Orthorhombic La4Au2Zn5Ag from first principles

This crystal was modelled from La2AuAg3 (Pmm2) by replacing 83.3% of the Ag by Zn in an ordered pattern.

Method
Our DFT code relaxed the cell in r2SCAN, with our DFT code's soft PAW datasets, plane waves to 500 eV, Gaussian smearing of 0.1 eV. A copy was also relaxed with the hybrid HSE06 (our DFT code), PBEsol (our DFT code) and the machine-learned potential MACE-MPA-0.

Computing times, on virtual CPUs of a shared AMD EPYC server
Method | k-points | One run
r2SCAN (our DFT code) | 6×6×6 | 3.2 min on 1 CPU
PBEsol (our DFT code) | 6×6×6 | 1.8 min on 1 CPU
rMS-RPBEl (VASP) | 6×6×6 | not given
r2SCAN+SOC (our DFT code) | 6×6×6 | 2.6 min on 4 CPUs
HSE06 (our DFT code) | 6×6×6 | 2.1 min on 12 CPUs
HSE03 (our DFT code) | 6×6×6 | 96 s on 12 CPUs
MACE-MPA-0 | n/a | under 1 s on 1 CPU
One run is the wall time to compute the 12-atom cell from scratch, at fixed geometry with those k-points, plus any analysis of its bands, orbitals and charges, which differs between methods.

HSE06 tends to make a metal's bands too wide and its moments too large, so a GGA is often nearer to measurement. The density of states is a broadened average over interpolated bands, and can be 20% or more from the value at the Fermi level itself.

Properties
Property | r2SCAN | HSE06 | PBEsol | MACE-MPA-0
Formation energy (eV/atom) | −0.538 | −0.519 | −0.481 | −0.516
Volume per atom (Å³) | 23.32 | 23.66 | 22.22 | 23.77
Density of states within 0.4 eV of E_F (states/eV per atom) | 0.77 | 0.65 | 0.78 | n/a

It has no band gap in r2SCAN. It has none in HSE06 or HSE03 either.

Stability
At 0 K, r2SCAN finds it unstable, with imaginary vibration at the zone centre (down to 31i cm⁻¹).

Structure
data_La4Au2Zn5Ag
_symmetry_space_group_name_H-M 'Fmm2'
_symmetry_Int_Tables_number 42
_cell_length_a 7.55
_cell_length_b 9.275
_cell_length_c 15.988
_cell_angle_alpha 90
_cell_angle_beta 90
_cell_angle_gamma 90
loop_
_atom_site_label
_atom_site_fract_x
_atom_site_fract_y
_atom_site_fract_z
Zn1 0 0 0.0876
Zn2 0 0 0.5833
Ag1 0 0 0.9197
Zn3 0 0 0.4209
Zn4 0 0.2433 0.3404
La1 0.2523 0 0.2515
La2 0.25 0.25 0.0077
Au1 0 0.2512 0.1721